Relaxed structures: K2InBiCl6

One point defect at a time was put into K2InBiCl6: In-on-K antisite (site 1 of 2); K vacancy (site 2 of 2); K interstitial. The perfect cell has 30 atoms. Its lattice was held, and the atoms relaxed.

K2InBiCl6 (R3), relaxed in r2SCAN+rVV10:
{"group": "R3", "cell": {"a": 7.708, "c": 19.147}, "sites": [["Bi", "3a", 0, 0, 0.7003], ["Cl", "9b", 0.0059, 0.3904, 0.4404], ["Cl", "9b", 0.0682, 0.6846, 0.2787], ["In", "3a", 0, 0, 0.2091], ["K", "3a", 0, 0, 0.4855], ["K", "3a", 0, 0, 0.9977]]}

A neutral In-on-K antisite (site 1 of 2) in K2InBiCl6 (R3), 30-atom cell, relaxed in r2SCAN:
30
Lattice="-3.8541 6.6755 0 3.8541 6.6755 0 0 0 -19.8527" pbc="T T T"
In 0 0 -19.838
Cl 1.416 2.879 -18.926
Cl -2.069 4.009 -18.926
Cl 0.652 6.462 -18.926
In 0 8.901 -17.282
K 0 4.45 -16.433
Cl -1.538 6.961 -15.292
Cl 2.449 8.539 -15.292
Cl -0.911 11.202 -15.292
Bi 0 0 -13.858
K 0 8.901 -13.219
Cl 0.931 1.92 -12.162
Cl -2.657 4.909 -12.162
Cl 1.726 6.522 -12.162
In 0 4.45 -10.693
K 0 0 -9.727
Cl -0.914 6.756 -8.653
Cl 2.314 9.181 -8.653
Cl -1.4 10.765 -8.653
Bi 0 8.901 -7.192
K 0 4.45 -6.66
Cl 1.058 7.092 -5.47
Cl -2.096 8.888 -5.47
Cl 1.037 10.722 -5.47
In 0 0 -4.239
K 0 8.901 -2.981
Cl -0.761 2.162 -2.109
Cl 2.362 4.935 -2.109
Cl -1.601 6.253 -2.109
Bi 0 4.45 -0.734

A neutral In-on-K antisite (site 1 of 2) in K2InBiCl6 (R3), 30-atom cell, relaxed in PBEsol:
30
Lattice="-3.8066 6.5932 0 3.8066 6.5932 0 0 0 -19.7442" pbc="T T T"
Cl 1.316 2.748 -18.735
Cl -2.085 4.08 -18.735
Cl 0.769 6.359 -18.735
In 0 8.791 -17.174
K 0 4.395 -16.284
Cl -1.505 6.935 -15.218
Cl 2.359 8.416 -15.218
Cl -0.854 11.022 -15.218
Bi 0 0 -13.799
K 0 8.791 -13.107
Cl 0.884 1.919 -12.1
Cl -2.586 4.868 -12.1
Cl 1.703 6.399 -12.1
In 0 4.395 -10.632
K 0 0 -9.679
Cl -0.845 6.631 -8.656
Cl 2.293 9.139 -8.656
Cl -1.448 10.603 -8.656
Bi 0 8.791 -7.222
K 0 4.395 -6.563
Cl 1.193 7.056 -5.519
Cl -2.099 8.625 -5.519
Cl 0.906 10.692 -5.519
In 0 0 -4.094
K 0 8.791 -3.077
Cl -0.8 2.19 -2.091
Cl 2.31 4.806 -2.091
Cl -1.511 6.191 -2.091
Bi 0 4.395 -0.658
In 0 0 0.002

A neutral In-on-K antisite (site 1 of 2) in K2InBiCl6 (R3), 30-atom cell, relaxed in r2SCAN+rVV10:
30
Lattice="-3.854 6.6753 0 3.854 6.6753 0 0 0 -19.1468" pbc="T T T"
Cl 1.534 2.99 -18.49
Cl -2.031 3.852 -18.49
Cl 0.497 6.509 -18.49
In 0 8.9 -16.744
K 0 4.45 -15.995
Cl -1.526 6.963 -14.826
Cl 2.44 8.548 -14.826
Cl -0.915 11.19 -14.826
Bi 0 0 -13.409
K 0 8.9 -12.712
Cl 0.899 1.945 -11.73
Cl -2.619 4.925 -11.73
Cl 1.721 6.481 -11.73
In 0 4.45 -10.199
K 0 0 -9.328
Cl -0.986 6.791 -8.2
Cl 2.32 9.101 -8.2
Cl -1.334 10.809 -8.2
Bi 0 8.9 -6.677
K 0 4.45 -6.358
Cl 0.808 7.013 -4.952
Cl -2.038 9.144 -4.952
Cl 1.23 10.544 -4.952
In 0 0 -4.441
K 0 8.9 -2.405
Cl -0.661 2.029 -2.191
Cl 2.428 5.088 -2.191
Cl -1.766 6.233 -2.191
Bi 0 4.45 -0.992
In 0 0 -0.063

A neutral K vacancy (site 2 of 2) in K2InBiCl6 (R3), 30-atom cell, spin-polarized, relaxed in r2SCAN:
29
Lattice="-3.8541 6.6755 0 3.8541 6.6755 0 0 0 -19.8527" pbc="T T T"
Cl 1.171 2.677 -18.663
Cl -2.121 4.323 -18.663
Cl 0.95 6.351 -18.663
In 0 8.901 -17.287
K 0 4.45 -16.046
Cl -1.697 7.152 -15.134
Cl 2.363 8.305 -15.134
Cl -0.666 11.245 -15.134
Bi 0 0 -13.639
K 0 8.901 -12.83
Cl 0.706 2.333 -12.192
Cl -2.187 4.898 -12.192
Cl 1.481 6.121 -12.192
In 0 4.45 -10.658
Cl -1.618 2.905 -8.993
Cl 2.147 3.822 -8.993
Cl -0.529 6.624 -8.993
Bi 0 8.901 -7.543
K 0 4.45 -6.674
Cl 1.311 7.248 -5.777
Cl -2.087 8.592 -5.777
Cl 0.776 10.863 -5.777
In 0 0 -4.242
K 0 8.901 -3.274
Cl -0.902 2.334 -2.027
Cl 2.284 4.727 -2.027
Cl -1.382 6.29 -2.027
Bi 0 4.45 -0.546
K 0 0 -0.002

A neutral K vacancy (site 2 of 2) in K2InBiCl6 (R3), 30-atom cell, spin-polarized, relaxed in PBEsol:
29
Lattice="-3.8066 6.5932 0 3.8066 6.5932 0 0 0 -19.7442" pbc="T T T"
K 0 0 -19.694
Cl 1.231 2.68 -18.599
Cl -2.102 4.187 -18.599
Cl 0.87 6.32 -18.599
In 0 8.791 -17.119
K 0 4.395 -16.025
Cl -1.652 7.079 -15.092
Cl 2.309 8.216 -15.092
Cl -0.656 11.078 -15.092
Bi 0 0 -13.573
K 0 8.791 -12.804
Cl 0.679 2.283 -12.132
Cl -2.169 4.863 -12.132
Cl 1.49 6.04 -12.132
In 0 4.395 -10.571
Cl -1.601 2.909 -8.918
Cl 2.087 3.752 -8.918
Cl -0.486 6.525 -8.918
Bi 0 8.791 -7.461
K 0 4.395 -6.601
Cl 1.317 7.171 -5.705
Cl -2.062 8.461 -5.705
Cl 0.745 10.741 -5.705
In 0 0 -4.152
K 0 8.791 -3.231
Cl -0.829 2.258 -2.056
Cl 2.266 4.746 -2.056
Cl -1.437 6.182 -2.056
Bi 0 4.395 -0.577

A neutral K vacancy (site 2 of 2) in K2InBiCl6 (R3), 30-atom cell, spin-polarized, relaxed in r2SCAN+rVV10:
29
Lattice="-3.854 6.6753 0 3.854 6.6753 0 0 0 -19.1468" pbc="T T T"
K 0 0 -19.064
Cl 1.097 2.667 -17.912
Cl -2.092 4.392 -17.912
Cl 0.996 6.291 -17.912
In 0 8.9 -16.723
K 0 4.45 -15.244
Cl -1.702 7.181 -14.707
Cl 2.34 8.286 -14.707
Cl -0.638 11.234 -14.707
Bi 0 0 -13.226
K 0 8.9 -12.364
Cl 0.718 2.374 -11.87
Cl -2.158 4.866 -11.87
Cl 1.439 6.111 -11.87
In 0 4.45 -10.295
Cl -1.577 2.848 -8.715
Cl 2.176 3.886 -8.715
Cl -0.599 6.617 -8.715
Bi 0 8.9 -7.266
K 0 4.45 -6.392
Cl 1.272 7.227 -5.538
Cl -2.085 8.636 -5.538
Cl 0.814 10.839 -5.538
In 0 0 -4.021
K 0 8.9 -3.081
Cl -0.909 2.304 -1.955
Cl 2.313 4.736 -1.955
Cl -1.404 6.311 -1.955
Bi 0 4.45 -0.484

A neutral K interstitial in K2InBiCl6 (R3), 30-atom cell, spin-polarized, relaxed in r2SCAN:
31
Lattice="-3.8541 6.6755 0 3.8541 6.6755 0 0 0 -19.8527" pbc="T T T"
Bi 0 4.45 -19.822
Cl 0.734 2.482 -18.233
Cl -2.071 4.798 -18.233
Cl 1.337 6.07 -18.233
In 0 8.901 -17.508
K 0 4.45 -15.661
Cl -1.446 7.226 -15.412
Cl 2.173 8.486 -15.412
Cl -0.727 10.99 -15.412
Bi 0 0 -14.22
K 0 8.901 -13.037
Cl 0.708 2.013 -12.533
Cl -2.465 5.056 -12.533
Cl 1.757 6.282 -12.533
In 0 4.45 -10.922
K 0 0 -10.074
Cl -0.794 6.859 -9.177
Cl 2.165 9.234 -9.177
Cl -1.371 10.609 -9.177
Bi 0 8.901 -7.425
K 0 4.45 -7.298
Cl 1.166 6.838 -5.407
Cl -2.369 8.922 -5.407
Cl 1.203 10.942 -5.407
In 0 0 -4.127
K 0 4.45 -3.755
K 0 8.901 -3.185
Cl -1.131 2.468 -1.673
Cl 2.282 4.462 -1.673
Cl -1.151 6.421 -1.673
K 0 0 -0.081

A neutral K interstitial in K2InBiCl6 (R3), 30-atom cell, spin-polarized, relaxed in PBEsol:
31
Lattice="-3.8066 6.5932 0 3.8066 6.5932 0 0 0 -19.7442" pbc="T T T"
Cl 0.855 2.492 -18.237
Cl -2.076 4.606 -18.237
Cl 1.22 6.088 -18.237
In 0 8.791 -17.285
K 0 4.395 -15.72
Cl -1.44 7.101 -15.302
Cl 2.183 8.388 -15.302
Cl -0.743 10.883 -15.302
Bi 0 0 -14.034
K 0 8.791 -12.969
Cl 0.734 1.99 -12.367
Cl -2.45 4.962 -12.367
Cl 1.716 6.234 -12.367
In 0 4.395 -10.808
K 0 0 -9.939
Cl -0.776 6.759 -9.068
Cl 2.148 9.135 -9.068
Cl -1.372 10.479 -9.068
K 0 4.395 -7.251
Bi 0 8.791 -7.337
Cl 1.148 6.802 -5.396
Cl -2.296 8.791 -5.396
Cl 1.148 10.779 -5.396
In 0 0 -4.071
K 0 4.395 -3.822
K 0 8.791 -3.158
Cl -1.013 2.37 -1.776
Cl 2.26 4.531 -1.776
Cl -1.248 6.285 -1.776
Bi 0 4.395 -0.097
K 0 0 -0.026

A neutral K interstitial in K2InBiCl6 (R3), 30-atom cell, spin-polarized, relaxed in r2SCAN+rVV10:
31
Lattice="-3.854 6.6753 0 3.854 6.6753 0 0 0 -19.1468" pbc="T T T"
Bi 0 4.45 -19.022
Cl 0.698 2.472 -17.454
Cl -2.062 4.834 -17.454
Cl 1.364 6.044 -17.454
In 0 8.9 -16.991
K 0 4.45 -14.866
Cl -1.367 7.26 -14.876
Cl 2.104 8.537 -14.876
Cl -0.737 10.904 -14.876
Bi 0 0 -13.872
K 0 8.9 -12.422
Cl 0.668 2.009 -12.164
Cl -2.448 5.092 -12.164
Cl 1.78 6.249 -12.164
In 0 4.45 -10.635
K 0 0 -9.733
Cl -0.78 6.877 -8.97
Cl 2.143 9.237 -8.97
Cl -1.363 10.588 -8.97
Bi 0 8.9 -7.197
K 0 4.45 -7.098
Cl 1.177 6.833 -5.236
Cl -2.379 8.914 -5.236
Cl 1.201 10.954 -5.236
In 0 0 -3.92
K 0 4.45 -3.613
K 0 8.9 -3.036
Cl -1.136 2.453 -1.577
Cl 2.298 4.465 -1.577
Cl -1.161 6.433 -1.577
K 0 0 -0.002
